Computed properties of Ti2RuNiGe2 (Pmn21)

The starting structure is that of TiNiSi (Pnma), with half of the Ni replaced by Ru and Si replaced by Ge in one ordered arrangement.

r2SCAN: meta-GGA DFT (our DFT code), gave the structure
HSE06: hybrid DFT (our DFT code), at the r2SCAN geometry
PBEsol: plane-wave DFT (our DFT code), relaxed for itself
PET-OMat-S: machine-learned potential, relaxed for itself

Computing times, on virtual CPUs of a shared AMD EPYC server
Method | k-points | One run
r2SCAN (our DFT code) | 8×5×4 | 96 s on 1 CPU
r2SCAN (VASP) | 8×5×4 | not given
PBEsol (our DFT code) | 8×5×4 | 66 s on 1 CPU
r2SCAN (our DFT code, second run) | 8×5×4 | 60 s on 1 CPU
HSE06 (our DFT code) | 8×5×4 | 1.8 min on 6 CPUs
PET-OMat-S | n/a | under 1 s on 1 CPU
One run is the wall time to compute the 12-atom cell from scratch, at fixed geometry with those k-points, plus any analysis of its bands, orbitals and charges, which differs between methods.

The properties listed below are for a state with no moment on Ni. HSE06 tends to make a metal's bands too wide and its moments too large, so a GGA is often nearer to measurement. The density of states is a broadened average over interpolated bands, and can be 20% or more from the value at the Fermi level itself.

Property | r2SCAN | HSE06 | PBEsol | PET-OMat-S
Formation energy (eV/atom) | −0.650 | n/a | −0.666 | −0.612
Volume per atom (Å³) | 14.52 | n/a | 14.27 | 14.76
Bulk modulus (GPa) | n/a | n/a | 179 | 161
Density of states within 0.4 eV of E_F (states/eV per atom) | 0.63 | 0.49 | 0.68 | n/a
Shear modulus (GPa) | n/a | n/a | 74 | 64
Debye temperature from elasticity (K) | n/a | n/a | 424 | 397
Highest phonon at Γ (cm⁻¹) | n/a | n/a | 310 | 295

It has no band gap in r2SCAN. It has none in HSE06 either.

At 0 K, PBEsol finds no imaginary vibration at the zone centre.

{"space_group": "Pmn21 (No. 31)", "abc_angstrom": [3.82, 6.288, 7.25], "angles": [90, 90, 90], "sites": [["Ti", "2a", 0, 0.7804, 0.1943], ["Ti", "2a", 0, 0.269, 0.3017], ["Ni", "2a", 0, 0.3983, 0.9366], ["Ge", "2a", 0, 0.4993, 0.6156], ["Ge", "2a", 0, 0.0135, 0.884], ["Ru", "2a", 0, 0.8859, 0.5678]]}